Trigonal AgPd2AuSb2 from first principles

AgPd2AuSb2 was derived from AgPd2AuSn2 (P3m1; itself made from Pd3AuSn2 by substitution) by replacing Sn by Sb.

Structure relaxed by PBEsol in the program VASP. Relaxed separately: the machine-learned potential MACE-MPA-0.

Computing times, on virtual CPUs of a shared server
Method | k-points | One run
PBEsol (VASP) | 10×10×7 | 2.3 min on 1 CPU
MS2 (VASP) | 10×10×7 | 4.1 min on 2 CPUs
MACE-MPA-0 | n/a | under 1 s on 1 CPU
One run is the wall time to compute the 6-atom cell from scratch, at fixed geometry with those k-points, plus any analysis of its bands, orbitals and charges, which differs between methods.

A machine-learned potential finds that this structure, once disturbed, distorts and gains at least 26 meV per atom. The density of states is a broadened average over interpolated bands, and can be 20% or more from the value at the Fermi level itself.

Method | Formation energy (eV/atom) | Volume per atom (Å³) | Density of states at E_F (states/eV per atom)
PBEsol | −0.139 | 18.16 | 0.41
MACE-MPA-0 | −0.161 | 19.17 | n/a

It has no band gap in PBEsol.

At 0 K, MACE-MPA-0 finds almost no stiffness against one strain.

The crystal is trigonal (P3m1). Its primitive cell in JSON:
{"lattice_angstrom": [[4.6465, 0.0, 0.0], [-2.3233, 4.024, 0.0], [0.0, 0.0, 5.8275]], "species": ["Pd", "Pd", "Ag", "Sb", "Sb", "Au"], "fractional": [[0.6667, 0.3333, 0.683], [0.3333, 0.6667, 0.9959], [0.0, 0.0, 0.3352], [0.6667, 0.3333, 0.1744], [0.0, 0.0, 0.8131], [0.3333, 0.6667, 0.4985]]}